Magnetic moments of Hg2Zn2V2O9 (P-3c1)

The starting structure is that of Zn4Nb2O9 (P-3c1), with Nb replaced by V, and the Zn on one of its sites replaced by Hg.

Method
VASP relaxed the atoms and the lattice in PBE+U, with PBE PAW potentials (O, V_pv, Zn, Hg), a 520 eV cutoff, Gaussian smearing of 0.05 eV, U = 3.25 eV on V d and 5×5×2 k-points along the computed cell's own vectors. r2SCAN was run once at that geometry, with no U, from the same starting spins. The spins are collinear and spin–orbit coupling is left out, so no moment has an orbital part. An atom's moment is the part within a sphere round it, so the atoms' moments needn't add up to the cell's.

Computing times, on virtual CPUs of a shared Intel Xeon server
Method | k-points | Work | Runs | Total CPU time
PBE+U (VASP) | 5×5×2 | 1 cell of 30 atoms, relaxed | 4 | 3.3 h
r2SCAN (VASP) | 5×5×2 | 1 cell of 30 atoms, fixed geometry | 1 | 2 h
A total includes any relaxation, mostly from another method's geometry, and further runs for band edges, spin states, other properties or references, whose cells and meshes can differ.

A machine-learned potential finds that the relaxed structure, once disturbed, distorts and gains about 70 meV per atom or more. The atoms moved far, or the cell changed much in shape, as it relaxed. So its bonds may not be those of the starting structure. The PBE+U formation energy is against the pure elements, each relaxed by the same method but with no U on V. It includes the fitted corrections of Wang et al. (2021) that the Materials Project uses: −0.687 eV for each O and −1.700 eV for each V. In a test on known compounds, such values lay typically 0.05 eV per atom from measured enthalpies, and over 0.18 in one case of ten. It doesn't show whether the crystal is stable against other compounds.

Structure
The crystal is trigonal, P-3c1 (No. 165), with a = 5.608 Å, c = 14.835 Å. These and the sites are of the conventional cell, and the computed one has 30 atoms.

Element | Site | Position | Spin moment in PBE+U (μB) | Spin moment in r2SCAN (μB)
O | 6f | 0, 0.2496, 1/4 | 0.00 | 0.00
O | 12g | 0.2755, 0.3001, 0.0946 | 0.00 | 0.00
V | 4c | 0, 0, 0.1454 | 0.00 | 0.00
Zn | 4d | 1/3, 2/3, 0.0824 | 0.00 | 0.00
Hg | 4d | 2/3, 1/3, 0.2016 | 0.00 | 0.00

Results
Net spin moment of the 30-atom cell: PBE+U gives 0.00 μB, r2SCAN gives 0.00 μB
Formation energy: PBE+U gives −1.590 eV/atom
Volume: PBE+U gives 13.47 Å³ per atom

In PBE+U the state given has no atom with a moment of 0.1 μB or more, and a gap at the computed k-points. Its spins started with sizes of 3 μB on V. The crystal was first relaxed from a start with parallel spins, and two other patterns of signs were then tried at that geometry. Both ended with much the same moments as the first. An order that wasn't tried may lie lower. The relaxation kept the symmetry of the atoms and their starting spins. Any distortions of under 0.02 Å were then averaged out.